Relaxed structures: ScAlN2

In ScAlN2, one Al atom in 8 (site 3 of 4) was replaced by Si, Ga or Ge. All runs used one cell of 32 atoms, in which the atoms and the lattice relaxed.

ScAlN2 (Pm), relaxed in r2SCAN (our DFT code):
{"group": "Pm", "cell": {"a": 5.812, "b": 3.321, "c": 10.154, "beta": 90.1}, "sites": [["Al", "1a", 0.3355, 0, 0.2585], ["Al", "1a", 0.6596, 0, 0.0043], ["Al", "1a", 0.6685, 0, 0.4944], ["Al", "1b", 0.1632, 0.5, 0.4914], ["N", "1a", 0.3349, 0, 0.4478], ["N", "1a", 0.3563, 0, 0.9386], ["N", "1a", 0.6373, 0, 0.1915], ["N", "1a", 0.6707, 0, 0.6779], ["N", "1b", 0.1602, 0.5, 0.6785], ["N", "1b", 0.1874, 0.5, 0.209], ["N", "1b", 0.8205, 0.5, 0.9615], ["N", "1b", 0.8313, 0.5, 0.4485], ["Sc", "1a", 0.3364, 0, 0.7314], ["Sc", "1b", 0.1808, 0.5, 0.0021], ["Sc", "1b", 0.8269, 0.5, 0.2407], ["Sc", "1b", 0.8307, 0.5, 0.744]]}

ScAlN2 (Pm), relaxed in PBEsol (our DFT code):
{"group": "Pm", "cell": {"a": 5.85, "b": 3.335, "c": 9.924, "beta": 90.11}, "sites": [["Al", "1a", 0.1623, 0, 0.4902], ["Al", "1b", 0.3349, 0.5, 0.257], ["Al", "1b", 0.6591, 0.5, 0.0029], ["Al", "1b", 0.6689, 0.5, 0.492], ["N", "1a", 0.1598, 0, 0.6829], ["N", "1a", 0.1868, 0, 0.2094], ["N", "1a", 0.821, 0, 0.9637], ["N", "1a", 0.8321, 0, 0.4495], ["N", "1b", 0.3343, 0.5, 0.4509], ["N", "1b", 0.3556, 0.5, 0.9397], ["N", "1b", 0.6386, 0.5, 0.1952], ["N", "1b", 0.6708, 0.5, 0.6802], ["Sc", "1a", 0.1801, 0, 0.9983], ["Sc", "1a", 0.8282, 0, 0.2376], ["Sc", "1a", 0.8304, 0, 0.7422], ["Sc", "1b", 0.3371, 0.5, 0.7283]]}

ScAlN2 (Pm), relaxed in r2SCAN+D3(BJ) (our DFT code):
{"group": "Pm", "cell": {"a": 5.803, "b": 3.313, "c": 10.08, "beta": 90.1}, "sites": [["Al", "1a", 0.1626, 0, 0.491], ["Al", "1b", 0.3353, 0.5, 0.2587], ["Al", "1b", 0.6595, 0.5, 0.0043], ["Al", "1b", 0.6687, 0.5, 0.4938], ["N", "1a", 0.1595, 0, 0.6791], ["N", "1a", 0.1879, 0, 0.2094], ["N", "1a", 0.8205, 0, 0.9626], ["N", "1a", 0.8314, 0, 0.4484], ["N", "1b", 0.3347, 0.5, 0.4487], ["N", "1b", 0.3569, 0.5, 0.9384], ["N", "1b", 0.6368, 0.5, 0.1922], ["N", "1b", 0.671, 0.5, 0.678], ["Sc", "1a", 0.1812, 0, 0.0014], ["Sc", "1a", 0.8272, 0, 0.2398], ["Sc", "1a", 0.8304, 0, 0.7441], ["Sc", "1b", 0.3365, 0.5, 0.7302]]}

ScAlN2 (Pm), relaxed in HSE06 (VASP):
{"group": "Pm", "cell": {"a": 5.812, "b": 3.322, "c": 10.146, "beta": 90.11}, "sites": [["Al", "1a", 0.3357, 0, 0.2588], ["Al", "1a", 0.6593, 0, 0.0044], ["Al", "1a", 0.6686, 0, 0.4944], ["Al", "1b", 0.163, 0.5, 0.4912], ["N", "1a", 0.3348, 0, 0.4479], ["N", "1a", 0.3564, 0, 0.9384], ["N", "1a", 0.6371, 0, 0.1916], ["N", "1a", 0.6708, 0, 0.6779], ["N", "1b", 0.16, 0.5, 0.6784], ["N", "1b", 0.1872, 0.5, 0.2093], ["N", "1b", 0.821, 0.5, 0.9617], ["N", "1b", 0.8311, 0.5, 0.4483], ["Sc", "1a", 0.3364, 0, 0.7309], ["Sc", "1b", 0.1815, 0.5, 0.0023], ["Sc", "1b", 0.8266, 0.5, 0.2407], ["Sc", "1b", 0.8307, 0.5, 0.7438]]}

Si substituting for Al (site 3 of 4) in ScAlN2 (Pm), 1 in 8, relaxed in r2SCAN (our DFT code):
32
Lattice="0 -6.6153 0 5.8183 -3.3077 -0.0063 -0.0096 3.3077 10.1046" pbc="T T T"
Al 1.987 -1.654 0.047
Sc 4.773 -6.631 0.053
Al 1.995 -4.961 0.063
Sc 4.773 -3.292 0.053
N 2.119 -1.654 1.94
N 2.245 -4.961 1.99
N 4.65 -6.467 2.182
N 4.65 -3.456 2.182
Sc 0.988 -3.331 2.381
Sc 0.988 0.023 2.381
Al 3.873 -1.654 2.594
Si 3.85 -4.961 2.656
N 3.84 -4.961 4.449
N 0.968 -3.311 4.494
N 3.873 -1.654 4.503
N 0.968 0.003 4.494
Al 4.873 -6.626 4.935
Al 4.873 -3.297 4.935
Al 1.891 -4.961 4.973
Al 1.918 -1.654 4.961
N 4.885 -6.603 6.826
N 1.915 -4.961 6.827
N 4.885 -3.319 6.826
N 1.912 -1.654 6.828
Sc 3.852 -4.961 7.408
Sc 3.859 -1.654 7.379
Sc 0.982 -3.305 7.527
Sc 0.982 -0.002 7.527
N 3.731 -4.961 9.494
N 3.749 -1.654 9.471
N 1.05 -3.308 9.747
N 1.05 0 9.747

Si substituting for Al (site 3 of 4) in ScAlN2 (Pm), 1 in 8, relaxed in PBEsol (our DFT code):
32
Lattice="0 -6.6297 0 5.8376 -3.3148 -0.005 -0.0077 3.3148 9.946" pbc="T T T"
Sc 4.791 -6.64 0.023
Al 2.002 -4.972 0.049
Sc 4.791 -3.304 0.023
Al 1.991 -1.657 0.039
N 2.114 -1.657 1.94
N 2.24 -4.972 1.98
N 4.672 -6.484 2.143
N 4.672 -3.461 2.143
Sc 0.988 -3.338 2.327
Sc 0.988 0.023 2.327
Al 3.894 -1.657 2.536
Si 3.866 -4.972 2.606
N 3.858 -4.972 4.403
N 0.969 -3.318 4.43
N 0.969 0.003 4.43
N 3.89 -1.657 4.452
Al 4.894 -6.639 4.853
Al 1.899 -4.972 4.881
Al 4.894 -3.305 4.853
Al 1.926 -1.657 4.863
N 1.923 -4.972 6.741
N 1.92 -1.657 6.736
N 4.905 -6.616 6.753
N 4.905 -3.328 6.753
Sc 3.871 -1.657 7.241
Sc 3.863 -4.972 7.281
Sc 0.988 -3.312 7.4
Sc 0.988 -0.003 7.4
N 3.767 -1.657 9.325
N 3.752 -4.972 9.362
N 1.049 -3.313 9.606
N 1.049 -0.001 9.606

Si substituting for Al (site 3 of 4) in ScAlN2 (Pm), 1 in 8, relaxed in r2SCAN+D3(BJ) (our DFT code):
32
Lattice="0 -6.6002 0 5.8098 -3.3001 -0.0064 -0.0098 3.3001 10.0274" pbc="T T T"
Sc 4.765 -6.615 0.045
Sc 4.765 -3.285 0.045
Al 1.984 -1.65 0.047
Al 1.993 -4.95 0.061
N 2.117 -1.65 1.934
N 2.241 -4.95 1.981
N 4.642 -6.453 2.17
N 4.642 -3.447 2.17
Sc 0.985 -3.324 2.354
Sc 0.985 0.024 2.354
Si 3.844 -4.95 2.638
Al 3.871 -1.65 2.573
N 3.835 -4.95 4.426
N 0.966 -3.303 4.461
N 3.868 -1.65 4.477
N 0.966 0.003 4.461
Al 4.869 -6.611 4.893
Al 1.887 -4.95 4.929
Al 4.869 -3.29 4.893
Al 1.915 -1.65 4.914
N 4.882 -6.588 6.78
N 1.91 -4.95 6.778
N 4.882 -3.312 6.78
N 1.908 -1.65 6.776
Sc 3.845 -4.95 7.341
Sc 3.853 -1.65 7.31
Sc 0.982 -3.297 7.47
Sc 0.982 -0.003 7.47
N 3.723 -4.95 9.422
N 3.741 -1.65 9.397
N 1.048 -3.3 9.682
N 1.048 0 9.682

Si substituting for Al (site 3 of 4) in ScAlN2 (Pm), 1 in 8, relaxed in HSE06 (VASP):
32
Lattice="0 -6.6221 0 5.8184 -3.3111 -0.006 -0.0092 3.3111 10.0825" pbc="T T T"
Al 1.987 -1.656 0.047
Sc 4.765 -6.64 0.055
Al 1.996 -4.967 0.064
Sc 4.765 -3.293 0.055
N 2.124 -1.656 1.938
N 2.245 -4.967 1.992
N 4.654 -6.466 2.183
N 4.654 -3.467 2.183
Sc 0.991 -3.334 2.372
Sc 0.991 0.022 2.372
Al 3.879 -1.656 2.591
Si 3.849 -4.967 2.654
N 3.839 -4.967 4.444
N 0.97 -3.313 4.482
N 3.875 -1.656 4.496
N 0.97 0.002 4.482
Al 4.876 -6.633 4.92
Al 4.876 -3.3 4.92
Al 1.918 -1.656 4.95
Al 1.889 -4.967 4.959
N 4.888 -6.611 6.812
N 1.912 -4.967 6.813
N 4.888 -3.323 6.812
N 1.912 -1.656 6.816
Sc 3.852 -4.967 7.38
Sc 3.861 -1.656 7.356
Sc 0.983 -3.309 7.509
Sc 0.983 -0.002 7.509
N 3.728 -4.967 9.465
N 3.749 -1.656 9.451
N 1.045 -3.311 9.732
N 1.045 0 9.732

Ga substituting for Al (site 3 of 4) in ScAlN2 (Pm), 1 in 8, relaxed in r2SCAN (our DFT code):
32
Lattice="0 -6.6465 0 5.8042 -3.3233 0.0056 0.0109 3.3233 10.2336" pbc="T T T"
Sc 4.757 -6.649 0.024
Al 1.965 -4.985 0.03
Sc 4.757 -3.321 0.024
Al 1.973 -1.662 0.042
N 2.07 -4.985 1.928
N 2.104 -1.662 1.948
N 4.742 -6.69 2.12
N 4.742 -3.28 2.12
Sc 1.009 -3.322 2.479
Sc 1.009 -0.001 2.479
Ga 3.868 -4.985 2.644
Al 3.854 -1.662 2.652
N 3.871 -4.985 4.626
N 0.986 -3.325 4.595
N 3.863 -1.662 4.58
N 0.986 0.002 4.595
Al 4.864 -6.654 5.054
Al 1.928 -4.985 5.079
Al 4.864 -3.316 5.054
Al 1.931 -1.662 5.074
N 1.919 -4.985 6.94
N 1.918 -1.662 6.937
N 4.879 -6.651 6.95
N 4.879 -3.319 6.95
Sc 3.861 -4.985 7.496
Sc 3.857 -1.662 7.508
Sc 0.991 -3.324 7.618
Sc 0.991 0.001 7.618
N 3.747 -4.985 9.598
N 3.744 -1.662 9.608
N 1.051 -3.326 9.817
N 1.051 0.003 9.817

Ga substituting for Al (site 3 of 4) in ScAlN2 (Pm), 1 in 8, relaxed in PBEsol (our DFT code):
32
Lattice="0 -6.6568 0 5.8237 -3.3284 0.0067 0.013 3.3284 10.0792" pbc="T T T"
Al 1.972 -4.993 0.019
Al 1.98 -1.664 0.031
N 2.076 -4.993 1.923
N 2.105 -1.664 1.942
N 4.762 -6.698 2.09
N 4.762 -3.287 2.09
Sc 1.008 -3.328 2.421
Sc 1.008 -0.001 2.421
Ga 3.885 -4.993 2.593
Al 3.869 -1.664 2.603
N 0.988 -3.33 4.529
N 3.879 -1.664 4.533
N 0.988 0.002 4.529
N 3.887 -4.993 4.575
Al 4.885 -6.663 4.972
Al 1.935 -4.993 4.989
Al 4.885 -3.322 4.972
Al 1.936 -1.664 4.983
N 4.899 -6.661 6.876
N 1.927 -4.993 6.855
N 4.899 -3.325 6.876
N 1.924 -1.664 6.852
Sc 3.874 -4.993 7.369
Sc 3.869 -1.664 7.376
Sc 0.996 -3.33 7.496
Sc 0.996 0.001 7.496
N 3.767 -4.993 9.462
N 3.763 -1.664 9.466
N 1.05 -3.332 9.681
N 1.05 0.003 9.681
Sc 4.788 -3.33 10.08
Sc 4.788 0.002 10.08

Ga substituting for Al (site 3 of 4) in ScAlN2 (Pm), 1 in 8, relaxed in r2SCAN+D3(BJ) (our DFT code):
32
Lattice="0 -6.6311 0 5.7952 -3.3155 0.0058 0.0113 3.3155 10.1608" pbc="T T T"
Sc 4.747 -6.634 0.017
Al 1.962 -4.973 0.03
Sc 4.747 -3.313 0.017
Al 1.971 -1.658 0.041
N 2.071 -4.973 1.921
N 2.104 -1.658 1.94
N 4.732 -6.675 2.109
N 4.732 -3.272 2.109
Sc 1.006 -3.315 2.452
Sc 1.006 -0.001 2.452
Ga 3.864 -4.973 2.625
Al 3.849 -1.658 2.635
N 3.866 -4.973 4.601
N 0.984 -3.317 4.562
N 3.858 -1.658 4.556
N 0.984 0.002 4.562
Al 4.86 -6.638 5.015
Al 1.924 -4.973 5.037
Al 4.86 -3.308 5.015
Al 1.926 -1.658 5.032
N 4.875 -6.636 6.906
N 1.915 -4.973 6.892
N 4.875 -3.311 6.906
N 1.913 -1.658 6.89
Sc 3.855 -4.973 7.432
Sc 3.85 -1.658 7.444
Sc 0.991 -3.317 7.565
Sc 0.991 0.001 7.565
N 3.739 -4.973 9.529
N 3.736 -1.658 9.539
N 1.049 -3.319 9.758
N 1.049 0.003 9.758

Ga substituting for Al (site 3 of 4) in ScAlN2 (Pm), 1 in 8, relaxed in HSE06 (VASP):
32
Lattice="0 -6.6496 0 5.8052 -3.3248 0.006 0.0115 3.3248 10.2241" pbc="T T T"
Sc 4.754 -6.653 0.025
Al 1.967 -4.987 0.031
Sc 4.754 -3.321 0.025
Al 1.976 -1.662 0.042
N 2.071 -4.987 1.928
N 2.106 -1.662 1.948
N 4.744 -6.693 2.121
N 4.744 -3.281 2.121
Sc 1.011 -3.324 2.476
Sc 1.011 -0.001 2.476
Ga 3.867 -4.987 2.644
Al 3.855 -1.662 2.65
N 3.872 -4.987 4.623
N 0.987 -3.326 4.589
N 3.864 -1.662 4.576
N 0.987 0.002 4.589
Al 4.866 -6.657 5.049
Al 4.866 -3.318 5.049
Al 1.928 -4.987 5.076
Al 1.931 -1.662 5.069
N 4.881 -6.655 6.944
N 1.919 -4.987 6.935
N 4.881 -3.32 6.944
N 1.919 -1.662 6.931
Sc 3.862 -4.987 7.484
Sc 3.858 -1.662 7.498
Sc 0.992 -3.326 7.609
Sc 0.992 0.001 7.609
N 3.748 -4.987 9.588
N 3.745 -1.662 9.599
N 1.05 -3.328 9.809
N 1.05 0.003 9.809

Ge substituting for Al (site 3 of 4) in ScAlN2 (Pm), 1 in 8, relaxed in r2SCAN (our DFT code):
32
Lattice="0 -6.6398 0 5.8329 -3.3199 -0.0069 -0.0108 3.3199 10.1911" pbc="T T T"
Sc 4.795 -6.667 0.016
Al 1.981 -4.98 0.039
Sc 4.795 -3.293 0.016
Al 1.994 -1.66 0.037
N 2.112 -1.66 1.941
N 2.159 -4.98 1.959
N 4.705 -6.605 2.141
N 4.705 -3.355 2.141
Sc 0.989 -3.338 2.416
Sc 0.989 0.018 2.416
Al 3.864 -1.66 2.621
Ge 3.875 -4.98 2.653
N 0.969 -3.325 4.546
N 3.876 -1.66 4.544
N 0.969 0.005 4.546
N 3.867 -4.98 4.572
Al 4.89 -6.665 5.023
Al 1.892 -4.98 5.043
Al 4.89 -3.294 5.023
Al 1.922 -1.66 5.027
N 4.896 -6.642 6.908
N 1.917 -4.98 6.892
N 4.896 -3.318 6.908
N 1.918 -1.66 6.893
Sc 3.861 -4.98 7.459
Sc 3.86 -1.66 7.477
Sc 0.987 -3.321 7.594
Sc 0.987 0.001 7.594
N 3.738 -4.98 9.55
N 3.753 -1.66 9.574
N 1.056 -3.325 9.798
N 1.056 0.005 9.798

Ge substituting for Al (site 3 of 4) in ScAlN2 (Pm), 1 in 8, relaxed in PBEsol (our DFT code):
32
Lattice="0 -6.6549 0 5.8511 -3.3275 -0.0056 -0.0089 3.3275 10.0317" pbc="T T T"
Al 1.986 -4.991 0.025
Al 1.998 -1.664 0.029
N 2.151 -4.991 1.95
N 2.111 -1.664 1.939
N 4.728 -6.623 2.102
N 4.728 -3.36 2.102
Sc 0.989 -3.344 2.36
Sc 0.989 0.016 2.36
Ge 3.89 -4.991 2.597
Al 3.885 -1.664 2.567
N 3.883 -4.991 4.522
N 0.971 -3.331 4.48
N 3.893 -1.664 4.495
N 0.971 0.004 4.48
Al 4.91 -6.679 4.941
Al 4.91 -3.303 4.941
Al 1.929 -1.664 4.931
Al 1.898 -4.991 4.95
N 4.914 -6.656 6.836
N 1.923 -4.991 6.805
N 4.914 -3.327 6.836
N 1.924 -1.664 6.804
Sc 3.871 -4.991 7.329
Sc 3.871 -1.664 7.341
Sc 0.994 -3.328 7.468
Sc 0.994 0.001 7.468
N 3.756 -4.991 9.411
N 3.77 -1.664 9.43
N 1.054 -3.332 9.658
N 1.054 0.004 9.658
Sc 4.802 -3.351 10.018
Sc 4.802 0.023 10.018

Ge substituting for Al (site 3 of 4) in ScAlN2 (Pm), 1 in 8, relaxed in r2SCAN+D3(BJ) (our DFT code):
32
Lattice="0 -6.6247 0 5.8244 -3.3124 -0.007 -0.0112 3.3124 10.1122" pbc="T T T"
Sc 4.786 -6.651 0.008
Al 1.979 -4.969 0.037
Sc 4.786 -3.286 0.008
Al 1.991 -1.656 0.037
N 2.111 -1.656 1.935
N 2.157 -4.969 1.95
N 4.696 -6.589 2.128
N 4.696 -3.348 2.128
Sc 0.985 -3.331 2.386
Sc 0.985 0.019 2.386
Ge 3.869 -4.969 2.633
Al 3.861 -1.656 2.601
N 3.862 -4.969 4.546
N 0.967 -3.317 4.51
N 3.872 -1.656 4.517
N 0.967 0.005 4.51
Al 4.886 -6.65 4.98
Al 1.887 -4.969 4.997
Al 4.886 -3.287 4.98
Al 1.918 -1.656 4.98
N 1.912 -4.969 6.841
N 1.914 -1.656 6.841
N 4.893 -6.626 6.862
N 4.893 -3.311 6.862
Sc 3.854 -4.969 7.39
Sc 3.854 -1.656 7.409
Sc 0.988 -3.313 7.536
Sc 0.988 0.001 7.536
N 3.729 -4.969 9.475
N 3.745 -1.656 9.499
N 1.054 -3.317 9.733
N 1.054 0.005 9.733

Ge substituting for Al (site 3 of 4) in ScAlN2 (Pm), 1 in 8, relaxed in HSE06 (VASP):
32
Lattice="0 -6.6461 0 5.8338 -3.323 -0.0076 -0.0121 3.323 10.1652" pbc="T T T"
Sc 4.788 -6.678 0.019
Al 1.981 -4.985 0.042
Sc 4.788 -3.291 0.019
Al 1.993 -1.662 0.034
N 2.118 -1.662 1.937
N 2.165 -4.985 1.965
N 4.704 -6.596 2.144
N 4.704 -3.373 2.144
Sc 0.99 -3.341 2.402
Sc 0.99 0.018 2.402
Al 3.873 -1.662 2.612
Ge 3.872 -4.985 2.654
N 0.97 -3.327 4.53
N 3.879 -1.662 4.532
N 0.97 0.003 4.53
N 3.864 -4.985 4.563
Al 4.893 -6.672 5.005
Al 1.888 -4.985 5.026
Al 4.893 -3.297 5.005
Al 1.923 -1.662 5.011
N 4.899 -6.649 6.891
N 1.913 -4.985 6.874
N 4.899 -3.32 6.891
N 1.919 -1.662 6.877
Sc 3.861 -4.985 7.425
Sc 3.863 -1.662 7.455
Sc 0.989 -3.324 7.574
Sc 0.989 0.001 7.574
N 3.731 -4.985 9.513
N 3.752 -1.662 9.552
N 1.049 -3.328 9.78
N 1.049 0.005 9.78
